Relaxed structures: CrPt4Cu3

In CrPt4Cu3, one Cu atom in 12 (next to 4 Cr and 8 Pt) was replaced by Ni, Pd or Au. All runs used one cell of 32 atoms, in which the atoms and the lattice relaxed.

CrPt4Cu3 (C2/m), spin-polarized, relaxed in PBEsol:
{"group": "C2/m", "cell": {"a": 5.448, "b": 5.448, "c": 7.706, "beta": 110.68}, "sites": [["Cr", "2a", 0, 0, 0], ["Cu", "2b", 0, 0.5, 0], ["Cu", "4i", 0.249, 0.5, 0.498], ["Pt", "8j", 0.126, 0.25, 0.752]]}

CrPt4Cu3 (C2/m), spin-polarized, relaxed in r2SCAN:
{"group": "C2/m", "cell": {"a": 5.503, "b": 5.505, "c": 7.733, "beta": 110.83}, "sites": [["Cr", "2a", 0, 0, 0], ["Cu", "2b", 0, 0.5, 0], ["Cu", "4i", 0.2494, 0.5, 0.4988], ["Pt", "8j", 0.1247, 0.25, 0.7497]]}

Ni substituting for Cu (next to 4 Cr and 8 Pt) in CrPt4Cu3 (C2/m), 1 in 12, spin-polarized, relaxed in PBEsol:
{"group": "C2/m", "cell": {"a": 10.887, "b": 10.888, "c": 7.695, "beta": 110.73}, "sites": [["Cr", "4g", 0, 0.2478, 0], ["Cr", "4i", 0.2479, 0, 0], ["Cu", "2b", 0, 0.5, 0], ["Cu", "4e", 0.25, 0.25, 0], ["Cu", "4i", 0.1243, 0.5, 0.4981], ["Cu", "4i", 0.1249, 0, 0.4991], ["Cu", "8j", 0.1255, 0.2502, 0.502], ["Ni", "2a", 0, 0, 0], ["Pt", "8j", 0.0628, 0.1247, 0.7524], ["Pt", "8j", 0.0633, 0.375, 0.7527], ["Pt", "8j", 0.1866, 0.1247, 0.2477], ["Pt", "8j", 0.1869, 0.3749, 0.2473]]}

Ni substituting for Cu (next to 4 Cr and 8 Pt) in CrPt4Cu3 (C2/m), 1 in 12, spin-polarized, relaxed in r2SCAN (doubtful):
{"group": "C2/m", "cell": {"a": 10.988, "b": 10.994, "c": 7.741, "beta": 110.8}, "sites": [["Cr", "4g", 0, 0.2494, 0], ["Cr", "4i", 0.2494, 0, 0], ["Cu", "2b", 0, 0.5, 0], ["Cu", "4e", 0.25, 0.25, 0], ["Cu", "4i", 0.1247, 0, 0.4992], ["Cu", "4i", 0.1248, 0.5, 0.4989], ["Cu", "8j", 0.1254, 0.25, 0.5015], ["Ni", "2a", 0, 0, 0], ["Pt", "8j", 0.0625, 0.1248, 0.7506], ["Pt", "8j", 0.0625, 0.3749, 0.7498], ["Pt", "8j", 0.1869, 0.1248, 0.2492], ["Pt", "8j", 0.1875, 0.3749, 0.2502]]}

Pd substituting for Cu (next to 4 Cr and 8 Pt) in CrPt4Cu3 (C2/m), 1 in 12, spin-polarized, relaxed in PBEsol:
{"group": "C2/m", "cell": {"a": 10.918, "b": 10.919, "c": 7.727, "beta": 110.69}, "sites": [["Cr", "4g", 0, 0.2486, 0], ["Cr", "4i", 0.2486, 0, 0.9995], ["Cu", "2b", 0, 0.5, 0], ["Cu", "4e", 0.25, 0.25, 0], ["Cu", "4i", 0.1229, 0.5, 0.4971], ["Cu", "4i", 0.1261, 0, 0.4987], ["Cu", "8j", 0.1251, 0.2514, 0.5005], ["Pd", "2a", 0, 0, 0], ["Pt", "8j", 0.0629, 0.1265, 0.7456], ["Pt", "8j", 0.0634, 0.3755, 0.7541], ["Pt", "8j", 0.1863, 0.3753, 0.2467], ["Pt", "8j", 0.1901, 0.1264, 0.2536]]}

Pd substituting for Cu (next to 4 Cr and 8 Pt) in CrPt4Cu3 (C2/m), 1 in 12, spin-polarized, relaxed in r2SCAN:
{"group": "C2/m", "cell": {"a": 11.018, "b": 11.021, "c": 7.772, "beta": 110.75}, "sites": [["Cr", "4g", 0, 0.2494, 0], ["Cr", "4i", 0.2493, 0, 0.9995], ["Cu", "2b", 0, 0.5, 0], ["Cu", "4e", 0.25, 0.25, 0], ["Cu", "4i", 0.1232, 0.5, 0.4979], ["Cu", "4i", 0.126, 0, 0.499], ["Cu", "8j", 0.1249, 0.2513, 0.4999], ["Pd", "2a", 0, 0, 0], ["Pt", "8j", 0.0624, 0.1265, 0.7434], ["Pt", "8j", 0.0627, 0.3754, 0.7512], ["Pt", "8j", 0.1871, 0.3753, 0.2497], ["Pt", "8j", 0.1906, 0.1265, 0.2558]]}

Au substituting for Cu (next to 4 Cr and 8 Pt) in CrPt4Cu3 (C2/m), 1 in 12, spin-polarized, relaxed in PBEsol:
{"group": "C2/m", "cell": {"a": 10.94, "b": 10.94, "c": 7.749, "beta": 110.67}, "sites": [["Au", "2a", 0, 0, 0], ["Cr", "4g", 0, 0.2517, 0], ["Cr", "4i", 0.2484, 0.5, 0.0006], ["Cu", "2b", 0, 0.5, 0], ["Cu", "4e", 0.25, 0.25, 0], ["Cu", "4i", 0.1227, 0.5, 0.497], ["Cu", "4i", 0.1261, 0, 0.4981], ["Cu", "8j", 0.125, 0.2515, 0.5002], ["Pt", "8j", 0.0631, 0.3756, 0.7535], ["Pt", "8j", 0.0633, 0.1273, 0.7434], ["Pt", "8j", 0.1864, 0.3755, 0.2475], ["Pt", "8j", 0.1915, 0.1272, 0.2556]]}

Au substituting for Cu (next to 4 Cr and 8 Pt) in CrPt4Cu3 (C2/m), 1 in 12, spin-polarized, relaxed in r2SCAN:
{"group": "C2/m", "cell": {"a": 11.046, "b": 11.05, "c": 7.786, "beta": 110.78}, "sites": [["Au", "2a", 0, 0, 0], ["Cr", "4g", 0, 0.252, 0], ["Cr", "4i", 0.2482, 0.5, 0.0006], ["Cu", "2b", 0, 0.5, 0], ["Cu", "4e", 0.25, 0.25, 0], ["Cu", "4i", 0.123, 0.5, 0.4977], ["Cu", "4i", 0.1261, 0, 0.4984], ["Cu", "8j", 0.1249, 0.2515, 0.4997], ["Pt", "8j", 0.0624, 0.3757, 0.7507], ["Pt", "8j", 0.0628, 0.1274, 0.741], ["Pt", "8j", 0.1871, 0.3755, 0.2504], ["Pt", "8j", 0.1921, 0.1273, 0.2578]]}
